Monoclinic Ni4GeSi3 from first principles

The starting structure is that of NiSi (Pnma), with 1/4 of the Si replaced by Ge in one ordered arrangement.

VASP relaxed the cell in PBE, with PBE PAW potentials (Si, Ni, Ge_d), a 500 eV cutoff, Gaussian smearing of 0.1 eV. A copy was also relaxed with the machine-learned potential PET-OMat-S.

Computing times, on virtual CPUs of a shared server
Method | k-points | One run
PBE (VASP) | 7×11×6 | 2.4 min on 2 CPUs
r2SCAN (VASP) | 7×11×6 | 5.6 min on 6 CPUs
PET-OMat-S | n/a | under 1 s on 1 CPU
One run is the wall time to compute the 8-atom cell from scratch, at fixed geometry with those k-points, plus any analysis of its bands, orbitals and charges, which differs between methods.

The density of states is a broadened average over interpolated bands, and can be 20% or more from the value at the Fermi level itself. The properties listed below are for a state with no moment on Ni.

{"space_group": "Pm (No. 6)", "abc_angstrom": [5.255, 3.369, 5.695], "angles": [90, 90.06, 90], "sites": [["Si", "1a", 0.1848, 0, 0.5869], ["Si", "1b", 0.3198, 0.5, 0.0804], ["Si", "1a", 0.6821, 0, 0.9196], ["Ni", "1a", 0.4976, 0, 0.3074], ["Ni", "1b", 0.4884, 0.5, 0.6952], ["Ni", "1a", 0.0148, 0, 0.181], ["Ni", "1b", 0.9949, 0.5, 0.8145], ["Ge", "1b", 0.8176, 0.5, 0.4151]]}

Property | Method and value
Formation energy (eV/atom) | PBE gives −0.446, PET-OMat-S gives −0.421
Volume per atom (Å³) | PBE gives 12.60, PET-OMat-S gives 12.50
Bulk modulus (GPa) | PET-OMat-S gives 156
Density of states at E_F (states/eV per atom) | PBE gives 0.25

It has no band gap in PBE. With 9×14×9 k-points in place of 7×11×6, PBE gives a density of states at E_F of 0.31 states/eV per atom. The tight-binding model GFN1-xTB disagrees on the bulk modulus, giving 90 GPa.

At 0 K, PET-OMat-S finds no imaginary vibration in a supercell of 32 atoms.